Relaxed structures: Na5InO4

Films of Na5InO4 were cut with (001), (010) or (100) faces. Each has the bulk's composition, and bare surfaces. The in-plane lattice was held at the bulk's, and all atoms relaxed.

Na5InO4 (Pmmn), relaxed in HSE06:
{"group": "Pmmn", "origin": 2, "cell": {"a": 7.378, "b": 7.592, "c": 5.46}, "sites": [["In", "2b", 0.25, 0.75, 0.2213], ["Na", "2a", 0.25, 0.25, 0.8025], ["Na", "8g", 0.0105, 0.5553, 0.7445], ["O", "4e", 0.25, 0.5183, 0.0183], ["O", "4f", 0.0132, 0.75, 0.4215]]}

Na5InO4 (Pmmn), relaxed in PBEsol:
{"group": "Pmmn", "origin": 2, "cell": {"a": 7.362, "b": 7.606, "c": 5.468}, "sites": [["In", "2b", 0.25, 0.75, 0.2207], ["Na", "2a", 0.25, 0.25, 0.8047], ["Na", "8g", 0.0103, 0.5559, 0.7443], ["O", "4e", 0.25, 0.517, 0.0178], ["O", "4f", 0.0115, 0.75, 0.4216]]}

The (001) surface of Na5InO4 (Pmmn), 10.9 Å film, relaxed in HSE06:
40
Lattice="7.3785 0 0 0 7.5916 0 0 0 23.0776" pbc="T T F"
O 1.823 3.796 6.829
O 5.555 3.796 6.829
Na 1.942 1.681 7.404
Na 5.436 1.681 7.404
Na 1.942 5.911 7.404
Na 5.436 5.911 7.404
In 0 3.796 7.654
Na 3.689 3.796 7.938
O 0 1.938 8.69
O 0 5.654 8.69
O 3.689 1.685 8.873
O 3.689 5.907 8.873
Na 0 0 9.907
In 3.689 0 10.064
Na 1.744 2.287 10.186
Na 5.635 2.287 10.186
Na 1.744 5.304 10.186
Na 5.635 5.304 10.186
O 1.949 0 11.167
O 5.43 0 11.167
O 1.74 3.796 11.911
O 5.638 3.796 11.911
Na 1.945 1.509 12.892
Na 5.433 1.509 12.892
Na 1.945 6.083 12.892
Na 5.433 6.083 12.892
In 0 3.796 13.013
Na 3.689 3.796 13.17
O 0 2.111 14.205
O 0 5.48 14.205
O 3.689 1.858 14.388
O 3.689 5.734 14.388
Na 0 0 15.14
In 3.689 0 15.424
Na 1.747 2.115 15.674
Na 5.631 2.115 15.674
Na 1.747 5.476 15.674
Na 5.631 5.476 15.674
O 1.866 0 16.248
O 5.513 0 16.248

The (001) surface of Na5InO4 (Pmmn), 10.9 Å film, relaxed in PBEsol:
40
Lattice="7.3622 0 0 0 7.6056 0 0 0 23.0776" pbc="T T F"
O 1.83 3.803 6.827
O 5.533 3.803 6.827
Na 1.932 1.673 7.39
Na 5.43 1.673 7.39
Na 1.932 5.933 7.39
Na 5.43 5.933 7.39
In 0 3.803 7.663
Na 3.681 3.803 7.965
O 0 1.924 8.684
O 0 5.681 8.684
O 3.681 1.692 8.864
O 3.681 5.913 8.864
Na 0 0 9.901
In 3.681 0 10.062
Na 1.74 2.293 10.183
Na 5.622 2.293 10.183
Na 1.74 5.313 10.183
Na 5.622 5.313 10.183
O 1.932 0 11.171
O 5.43 0 11.171
O 1.749 3.803 11.907
O 5.613 3.803 11.907
Na 1.941 1.51 12.895
Na 5.421 1.51 12.895
Na 1.941 6.096 12.895
Na 5.421 6.096 12.895
In 0 3.803 13.015
Na 3.681 3.803 13.176
O 0 2.11 14.214
O 0 5.495 14.214
O 3.681 1.878 14.393
O 3.681 5.727 14.393
Na 0 0 15.112
In 3.681 0 15.415
Na 1.749 2.13 15.687
Na 5.613 2.13 15.687
Na 1.749 5.476 15.687
Na 5.613 5.476 15.687
O 1.851 0 16.251
O 5.511 0 16.251

The (001) surface of Na5InO4 (Pmmn), 10.9 Å film, relaxed in r2SCAN:
40
Lattice="7.364 0 0 0 7.5734 0 0 0 23.0776" pbc="T T F"
O 1.83 3.787 6.839
O 5.534 3.787 6.839
Na 1.936 1.663 7.401
Na 5.428 1.663 7.401
Na 1.936 5.91 7.401
Na 5.428 5.91 7.401
In 0 3.787 7.667
Na 3.682 3.787 7.966
O 0 1.915 8.693
O 0 5.658 8.693
O 3.682 1.687 8.875
O 3.682 5.886 8.875
Na 0 0 9.919
In 3.682 0 10.074
Na 1.743 2.279 10.184
Na 5.621 2.279 10.184
Na 1.743 5.294 10.184
Na 5.621 5.294 10.184
O 1.933 0 11.176
O 5.431 0 11.176
O 1.749 3.787 11.902
O 5.615 3.787 11.902
Na 1.939 1.507 12.894
Na 5.425 1.507 12.894
Na 1.939 6.066 12.894
Na 5.425 6.066 12.894
In 0 3.787 13.003
Na 3.682 3.787 13.159
O 0 2.099 14.203
O 0 5.474 14.203
O 3.682 1.871 14.384
O 3.682 5.702 14.384
Na 0 0 15.112
In 3.682 0 15.411
Na 1.746 2.123 15.676
Na 5.618 2.123 15.676
Na 1.746 5.45 15.676
Na 5.618 5.45 15.676
O 1.852 0 16.239
O 5.512 0 16.239

The (010) surface of Na5InO4 (Pmmn), 11.4 Å film, relaxed in HSE06:
30
Lattice="5.4599 0 0 0 7.3785 0 0 0 24.1491" pbc="T T F"
O 5.311 0 6.645
Na 3.779 1.496 6.738
Na 3.779 5.883 6.738
In 1.152 0 8.207
O 2.332 1.715 8.345
O 2.332 5.664 8.345
Na 1.346 3.689 8.439
Na 4.135 1.734 9.768
Na 4.135 5.645 9.768
O 0.163 0 10.06
O 5.428 3.689 10.299
Na 1.456 1.855 10.615
Na 1.456 5.524 10.615
Na 4.444 0 12.075
O 3.234 1.944 12.075
In 4.326 3.689 12.075
O 3.234 5.435 12.075
Na 1.456 1.855 13.534
Na 1.456 5.524 13.534
O 5.428 3.689 13.85
O 0.163 0 14.089
Na 4.135 1.734 14.382
Na 4.135 5.645 14.382
Na 1.346 3.689 15.71
O 2.332 1.715 15.804
O 2.332 5.664 15.804
In 1.152 0 15.942
Na 3.779 1.496 17.411
Na 3.779 5.883 17.411
O 5.311 0 17.504

The (010) surface of Na5InO4 (Pmmn), 11.4 Å film, relaxed in PBEsol:
30
Lattice="5.4676 0 0 0 7.3622 0 0 0 24.1491" pbc="T T F"
O 5.321 0 6.624
Na 3.781 1.499 6.731
Na 3.781 5.863 6.731
In 1.15 0 8.201
O 2.337 1.721 8.346
O 2.337 5.642 8.346
Na 1.32 3.681 8.408
Na 4.144 1.734 9.759
Na 4.144 5.628 9.759
O 0.163 0 10.066
O 5.441 3.681 10.286
Na 1.463 1.856 10.615
Na 1.463 5.507 10.615
Na 4.464 0 12.075
O 3.241 1.928 12.075
In 4.337 3.681 12.075
O 3.241 5.434 12.075
Na 1.463 1.856 13.534
Na 1.463 5.507 13.534
O 5.441 3.681 13.863
O 0.163 0 14.083
Na 4.144 1.734 14.391
Na 4.144 5.628 14.391
Na 1.32 3.681 15.742
O 2.337 1.721 15.803
O 2.337 5.642 15.803
In 1.15 0 15.948
Na 3.781 1.499 17.418
Na 3.781 5.863 17.418
O 5.321 0 17.525

The (010) surface of Na5InO4 (Pmmn), 11.4 Å film, relaxed in r2SCAN:
30
Lattice="5.4533 0 0 0 7.364 0 0 0 24.1491" pbc="T T F"
O 5.302 0 6.645
Na 3.769 1.504 6.737
Na 3.769 5.86 6.737
In 1.15 0 8.216
O 2.333 1.72 8.36
Na 1.324 3.682 8.43
O 2.333 5.644 8.36
Na 4.132 1.733 9.772
Na 4.132 5.631 9.772
O 0.162 0 10.076
O 5.429 3.682 10.291
Na 1.458 1.854 10.619
Na 1.458 5.51 10.619
Na 4.445 0 12.075
O 3.232 1.93 12.075
In 4.326 3.682 12.075
O 3.232 5.434 12.075
Na 1.458 1.854 13.53
Na 1.458 5.51 13.53
O 5.429 3.682 13.858
O 0.162 0 14.073
Na 4.132 1.733 14.378
Na 4.132 5.631 14.378
Na 1.324 3.682 15.719
O 2.333 1.72 15.789
O 2.333 5.644 15.789
In 1.15 0 15.933
Na 3.769 1.504 17.413
Na 3.769 5.86 17.413
O 5.302 0 17.504

The (100) surface of Na5InO4 (Pmmn), 11.0 Å film, relaxed in HSE06:
30
Lattice="7.5916 0 0 0 5.4599 0 0 0 23.8912" pbc="T T F"
O 3.796 2.437 6.542
Na 2.323 3.962 6.727
Na 5.269 3.962 6.727
In 3.796 1.199 8.133
O 2.086 0.005 8.324
O 5.505 0.005 8.324
Na 0 4.829 8.582
O 3.796 2.232 9.977
Na 2.378 4.031 10.062
Na 5.213 4.031 10.062
Na 1.561 1.41 10.182
Na 6.031 1.41 10.182
O 0 3.152 10.173
Na 3.796 1.032 11.946
In 0 4.222 11.946
O 1.755 5.332 11.946
O 5.837 5.332 11.946
Na 1.561 1.41 13.709
Na 6.031 1.41 13.709
O 0 3.152 13.718
Na 2.378 4.031 13.829
Na 5.213 4.031 13.829
O 3.796 2.232 13.914
Na 0 4.829 15.309
O 2.086 0.005 15.567
O 5.505 0.005 15.567
In 3.796 1.199 15.758
Na 2.323 3.962 17.164
Na 5.269 3.962 17.164
O 3.796 2.437 17.349

The (100) surface of Na5InO4 (Pmmn), 11.0 Å film, relaxed in PBEsol:
30
Lattice="7.6056 0 0 0 5.4676 0 0 0 23.8912" pbc="T T F"
O 3.803 2.432 6.529
Na 2.321 3.958 6.74
Na 5.285 3.958 6.74
In 3.803 1.201 8.136
O 2.085 0.004 8.335
O 5.52 0.004 8.335
Na 0 4.843 8.588
O 3.803 2.237 9.989
Na 2.386 4.039 10.071
Na 5.219 4.039 10.071
Na 1.559 1.416 10.186
Na 6.047 1.416 10.186
O 0 3.157 10.164
Na 3.803 1.028 11.946
In 0 4.233 11.946
O 1.766 5.346 11.946
O 5.839 5.346 11.946
Na 1.559 1.416 13.706
Na 6.047 1.416 13.706
O 0 3.157 13.727
Na 2.386 4.039 13.82
Na 5.219 4.039 13.82
O 3.803 2.237 13.902
Na 0 4.843 15.303
O 2.085 0.004 15.556
O 5.52 0.004 15.556
In 3.803 1.201 15.755
Na 2.321 3.958 17.151
Na 5.285 3.958 17.151
O 3.803 2.432 17.362

The (100) surface of Na5InO4 (Pmmn), 11.0 Å film, relaxed in r2SCAN:
30
Lattice="7.5734 0 0 0 5.4533 0 0 0 23.8912" pbc="T T F"
O 3.787 2.43 6.53
Na 2.315 3.962 6.724
Na 5.259 3.962 6.724
In 3.787 1.2 8.136
O 2.076 0.001 8.336
O 5.498 0.001 8.336
Na 0 4.81 8.586
O 3.787 2.232 9.988
Na 2.375 4.027 10.072
Na 5.198 4.027 10.072
Na 1.555 1.409 10.181
Na 6.019 1.409 10.181
O 0 3.145 10.168
Na 3.787 1.033 11.946
In 0 4.221 11.946
O 1.762 5.333 11.946
O 5.811 5.333 11.946
Na 1.555 1.409 13.71
Na 6.019 1.409 13.71
O 0 3.145 13.724
Na 2.375 4.027 13.819
Na 5.198 4.027 13.819
O 3.787 2.232 13.904
Na 0 4.81 15.305
O 2.076 0.001 15.555
O 5.498 0.001 15.555
In 3.787 1.2 15.755
Na 2.315 3.962 17.168
Na 5.259 3.962 17.168
O 3.787 2.43 17.361
